Relaxed structures: In5Al2As7

One point defect at a time was put into In5Al2As7: In-on-Al antisite; As vacancy (site 3 of 4); As-on-In antisite (site 1 of 3). The perfect cell has 28 atoms. Its lattice was held, and the atoms relaxed.

In5Al2As7 (I-4m2), relaxed in r2SCAN+D3(BJ):
{"group": "I-4m2", "cell": {"a": 4.213, "c": 41.601}, "sites": [["Al", "4f", 0, 0.5, 0.6809], ["As", "2a", 0, 0, 0], ["As", "4e", 0, 0, 0.1494], ["As", "4e", 0, 0, 0.2876], ["As", "4e", 0, 0, 0.4255], ["In", "2c", 0, 0.5, 0.25], ["In", "4f", 0, 0.5, 0.1118], ["In", "4f", 0, 0.5, 0.5373]]}

A neutral In-on-Al antisite in In5Al2As7 (I-4m2), 28-atom cell, relaxed in r2SCAN:
28
Lattice="-4.2331 4.2331 0 -4.2331 -4.2331 0 2.1166 2.1166 20.8935" pbc="T T T"
As -4.234 0.013 0.031
As -4.232 4.22 0.031
In -6.35 0 1.574
In -2.117 0 1.57
As -2.12 -2.115 3.114
As -2.113 2.115 3.114
In -4.233 -2.117 4.657
In -4.233 2.117 4.65
As -4.239 0.002 6.211
As -4.228 4.231 6.211
Al -6.35 0 7.525
Al -2.117 0 7.501
As -2.117 -2.102 8.815
As -2.116 2.102 8.815
In -4.233 -2.117 10.372
In -4.233 2.117 10.37
As -4.334 0 11.916
As -4.132 4.233 11.916
In -2.117 0 13.336
Al -2.117 4.233 13.333
As -6.35 2.013 14.753
As -2.117 2.22 14.753
In -4.233 2.117 16.301
In 0 2.117 16.3
As -4.211 0 17.841
As -0.022 0 17.841
In -2.117 0 19.408
In -2.117 4.233 19.357

A neutral In-on-Al antisite in In5Al2As7 (I-4m2), 28-atom cell, relaxed in PBEsol:
28
Lattice="-4.2279 4.2279 0 -4.2279 -4.2279 0 2.1139 2.1139 20.7677" pbc="T T T"
As -4.229 0.015 0.031
As -4.227 4.213 0.031
In -6.342 0 1.565
In -2.114 0 1.56
As -2.117 -2.112 3.093
As -2.11 2.112 3.093
In -4.228 -2.114 4.627
In -4.228 2.114 4.619
As -4.234 0.002 6.169
As -4.222 4.226 6.169
Al -6.342 0 7.48
Al -2.114 0 7.453
As -2.115 -2.1 8.764
As -2.113 2.1 8.764
In -4.228 -2.114 10.308
In -4.228 2.114 10.307
As -4.325 0 11.843
As -4.131 4.228 11.843
In -2.114 0 13.257
Al -2.114 4.228 13.253
As -6.342 2.014 14.668
As -2.114 2.214 14.668
In -4.228 2.114 16.205
In 0 2.114 16.205
As -4.205 0 17.736
As -0.023 0 17.736
In -2.114 4.228 19.24
In -2.114 0 19.294

A neutral In-on-Al antisite in In5Al2As7 (I-4m2), 28-atom cell, relaxed in r2SCAN+D3(BJ):
28
Lattice="-4.2126 4.2126 0 -4.2126 -4.2126 0 2.1063 2.1063 20.8007" pbc="T T T"
As -4.214 0.015 0.031
As -4.211 4.198 0.031
In -6.319 0 1.569
In -2.106 0 1.564
As -2.11 -2.104 3.101
As -2.103 2.104 3.101
In -4.213 -2.106 4.639
In -4.213 2.106 4.631
As -4.219 0.002 6.186
As -4.207 4.211 6.186
Al -6.319 0 7.493
Al -2.106 0 7.467
As -2.107 -2.092 8.774
As -2.106 2.092 8.774
In -4.213 -2.106 10.324
In -4.213 2.106 10.323
As -4.314 0 11.863
As -4.112 4.212 11.863
In -2.106 0 13.276
Al -2.106 4.213 13.272
As -6.319 2.003 14.686
As -2.106 2.21 14.686
In -4.213 2.106 16.227
In 0 2.106 16.227
As -4.189 0 17.761
As -0.024 0 17.761
In -2.106 0 19.324
In -2.106 4.213 19.269

A neutral As vacancy (site 3 of 4) in In5Al2As7 (I-4m2), 28-atom cell, spin-polarized, relaxed in r2SCAN:
27
Lattice="-4.2331 4.2331 0 -4.2331 -4.2331 0 2.1166 2.1166 20.8935" pbc="T T T"
In -6.405 -0.089 1.496
In -2.092 -0.087 1.495
As -6.37 2.047 3.093
As -2.127 2.046 3.095
In -4.247 -2.098 4.676
In -4.25 2.118 4.668
As -4.251 0.028 6.298
As -0.013 0.024 6.284
Al -6.369 0.061 7.639
Al -2.128 0.074 7.627
As -2.132 -2.021 8.992
As -2.132 2.193 9.004
In -4.239 -1.955 10.591
In -4.258 2.276 10.59
As -4.353 0.167 12.241
As 0.09 0.167 12.239
Al -2.131 0.708 13.076
Al -2.132 4.63 13.944
As -2.132 2.297 14.844
In -4.533 1.796 16.003
In 0.27 1.796 16.002
As -4.184 -0.293 17.618
As -4.313 3.941 17.618
In -2.132 3.985 19.148
In -2.131 -0.101 19.265
As -2.131 6.168 20.75
As -2.132 1.99 20.863

A neutral As vacancy (site 3 of 4) in In5Al2As7 (I-4m2), 28-atom cell, spin-polarized, relaxed in PBEsol:
27
Lattice="-4.2279 4.2279 0 -4.2279 -4.2279 0 2.1139 2.1139 20.7677" pbc="T T T"
In -6.406 -0.087 1.476
In -2.081 -0.087 1.474
As -6.362 2.044 3.066
As -2.124 2.043 3.067
In -4.242 -2.098 4.646
In -4.244 2.107 4.637
As -0.012 0.017 6.243
As -4.246 0.021 6.261
Al -6.362 0.058 7.605
Al -2.124 0.068 7.591
As -2.129 -2.023 8.96
As -2.128 2.182 8.966
In -4.238 -1.971 10.552
In -4.248 2.254 10.551
As -4.361 0.149 12.194
As 0.103 0.149 12.192
Al -2.128 0.728 13
Al -2.13 4.656 13.882
As -2.129 2.321 14.778
In -4.545 1.797 15.884
In 0.286 1.798 15.884
As -4.175 -0.291 17.489
As -4.311 3.936 17.488
In -2.129 3.977 19.008
In -2.129 -0.083 19.135
As -2.129 6.164 20.596
As -2.13 1.997 20.732

A neutral As vacancy (site 3 of 4) in In5Al2As7 (I-4m2), 28-atom cell, spin-polarized, relaxed in r2SCAN+D3(BJ):
27
Lattice="-4.2126 4.2126 0 -4.2126 -4.2126 0 2.1063 2.1063 20.8007" pbc="T T T"
In -6.378 -0.086 1.485
In -2.078 -0.085 1.484
As -6.339 2.038 3.079
As -2.116 2.036 3.08
In -4.229 2.105 4.648
In -4.227 -2.088 4.658
As -4.23 0.025 6.274
As -0.013 0.021 6.259
Al -6.338 0.058 7.61
Al -2.117 0.069 7.598
As -2.122 -2.017 8.959
As -2.121 2.177 8.968
In -4.22 -1.955 10.553
In -4.235 2.255 10.552
As -4.335 0.156 12.198
As 0.092 0.156 12.196
Al -2.121 0.696 13.03
Al -2.122 4.615 13.884
As -2.121 2.291 14.784
In -4.527 1.798 15.918
In 0.284 1.798 15.918
As -4.161 -0.282 17.528
As -4.295 3.93 17.528
In -2.121 3.966 19.05
In -2.121 -0.09 19.174
As -2.121 6.139 20.646
As -2.122 1.987 20.769

A neutral As-on-In antisite (site 1 of 3) in In5Al2As7 (I-4m2), 28-atom cell, relaxed in r2SCAN:
28
Lattice="-4.2331 4.2331 0 -4.2331 -4.2331 0 2.1166 2.1166 20.8935" pbc="T T T"
As -4.233 -4.22 -0.002
As -4.233 -0.013 -0.002
In -6.35 0 1.566
In -2.117 0 1.566
As -6.349 2.117 3.121
As -2.118 2.117 3.121
In -4.233 -2.117 4.678
In -4.233 2.117 4.676
As -4.233 0.001 6.246
As 0 -0.001 6.246
Al -6.35 0 7.562
Al -2.117 0 7.563
As -2.117 -2.117 8.876
As -2.117 2.117 8.876
In -4.233 2.117 10.444
In 0 2.117 10.444
As -4.233 0 12.014
As 0 0 12.014
Al -2.117 0 13.324
Al -2.117 4.233 13.328
As -2.117 -2.117 14.643
As -2.117 2.117 14.643
In -4.233 2.117 16.216
In 0 2.117 16.216
As -4.22 0 17.782
As -0.014 0 17.782
As -2.117 0 19.337
In -2.117 4.233 19.337

A neutral As-on-In antisite (site 1 of 3) in In5Al2As7 (I-4m2), 28-atom cell, relaxed in PBEsol:
28
Lattice="-4.2279 4.2279 0 -4.2279 -4.2279 0 2.1139 2.1139 20.7677" pbc="T T T"
In -6.342 0 1.551
In -2.114 0 1.551
As -6.338 2.114 3.096
As -2.118 2.114 3.096
In -4.228 -2.114 4.643
In -4.228 2.114 4.646
As -4.228 -0.001 6.202
As 0 0.001 6.202
Al -6.342 0 7.515
Al -2.114 0 7.515
As -6.341 2.113 8.825
As -2.114 2.114 8.825
In -4.228 2.114 10.382
In 0 2.114 10.382
As -4.227 0 11.942
As -0.001 0 11.942
Al -2.114 0 13.248
Al -2.114 4.228 13.25
As -6.342 2.112 14.563
As -2.114 2.116 14.563
In -4.228 2.114 16.125
In 0 2.114 16.125
As -4.208 0 17.683
As -0.02 0 17.683
As -2.114 0 19.221
In -2.114 4.228 19.222
As -2.114 -2.093 20.759
As -2.114 2.093 20.759

A neutral As-on-In antisite (site 1 of 3) in In5Al2As7 (I-4m2), 28-atom cell, relaxed in r2SCAN+D3(BJ):
28
Lattice="-4.2126 4.2126 0 -4.2126 -4.2126 0 2.1063 2.1063 20.8007" pbc="T T T"
In -6.319 0 1.558
In -2.106 0 1.558
As -2.106 -2.106 3.108
As -2.107 2.106 3.108
In -4.213 -2.106 4.661
In -4.213 2.106 4.656
As -4.213 0.001 6.221
As -4.213 4.211 6.221
Al -6.319 0 7.53
Al -2.106 0 7.53
As -2.107 -2.107 8.836
As -2.106 2.107 8.836
In -4.213 2.106 10.397
In 0 2.106 10.398
As -4.213 0 11.962
As 0 0 11.962
Al -2.106 0 13.264
Al -2.106 4.213 13.268
As -2.106 -2.106 14.576
As -2.106 2.106 14.576
In -4.213 2.106 16.142
In 0 2.106 16.143
As -4.199 0 17.702
As -0.014 0 17.702
In -2.106 4.213 19.249
As -2.106 0 19.251
As -2.106 -2.094 20.798
As -2.106 2.094 20.798
